Relaxed structures: ZrCuSiAs

One point defect at a time was put into ZrCuSiAs: Cu vacancy; Si-on-Cu antisite; As vacancy. The perfect cell has 32 atoms. Its lattice was held, and the atoms relaxed.

ZrCuSiAs (P4/nmm), relaxed in PBE (GPAW):
{"group": "P4/nmm", "origin": 2, "cell": {"a": 3.674, "c": 9.687}, "sites": [["As", "2c", 0.25, 0.25, 0.6804], ["Cu", "2b", 0.25, 0.75, 0.5], ["Si", "2a", 0.25, 0.75, 0], ["Zr", "2c", 0.25, 0.25, 0.2218]]}

A neutral Cu vacancy in ZrCuSiAs (P4/nmm), 32-atom cell, relaxed in PBE (GPAW):
{"group": "I-4m2", "cell": {"a": 7.348, "c": 19.374}, "sites": [["As", "8i", 0, 0.2465, 0.9131], ["As", "8i", 0, 0.2481, 0.4095], ["Cu", "2b", 0, 0, 0.5], ["Cu", "4f", 0, 0.5, 0.0012], ["Cu", "8g", 0.2457, 0.2457, 0], ["Si", "2c", 0, 0.5, 0.25], ["Si", "2d", 0, 0.5, 0.75], ["Si", "4e", 0, 0, 0.25], ["Si", "8h", 0.2494, 0.2506, 0.75], ["Zr", "8i", 0, 0.2501, 0.138], ["Zr", "8i", 0, 0.2544, 0.6386]]}

A neutral Si-on-Cu antisite in ZrCuSiAs (P4/nmm), 32-atom cell, relaxed in PBE (GPAW):
{"group": "I-4m2", "cell": {"a": 7.348, "c": 19.374}, "sites": [["As", "8i", 0, 0.2523, 0.4117], ["As", "8i", 0, 0.2543, 0.9028], ["Cu", "2b", 0, 0, 0.5], ["Cu", "4f", 0, 0.5, 0.5034], ["Cu", "8g", 0.2426, 0.2426, 0], ["Si", "2a", 0, 0, 0], ["Si", "2c", 0, 0.5, 0.25], ["Si", "2d", 0, 0.5, 0.75], ["Si", "4e", 0, 0, 0.2499], ["Si", "8h", 0.2499, 0.2501, 0.25], ["Zr", "8i", 0, 0.2456, 0.6405], ["Zr", "8i", 0, 0.252, 0.1398]]}

A neutral As vacancy in ZrCuSiAs (P4/nmm), 32-atom cell, relaxed in PBE (GPAW):
{"group": "I4mm", "cell": {"a": 7.348, "c": 19.374}, "sites": [["As", "2a", 0, 0, 0.9096], ["As", "4b", 0, 0.5, 0.4106], ["As", "8c", 0.2482, 0.2482, 0.5887], ["Cu", "8d", 0, 0.2396, 0.494], ["Cu", "8d", 0, 0.2514, 0.0014], ["Si", "8d", 0, 0.2485, 0.2524], ["Si", "8d", 0, 0.2498, 0.751], ["Zr", "2a", 0, 0, 0.1399], ["Zr", "2a", 0, 0, 0.638], ["Zr", "4b", 0, 0.5, 0.1404], ["Zr", "8c", 0.2456, 0.2456, 0.8625]]}
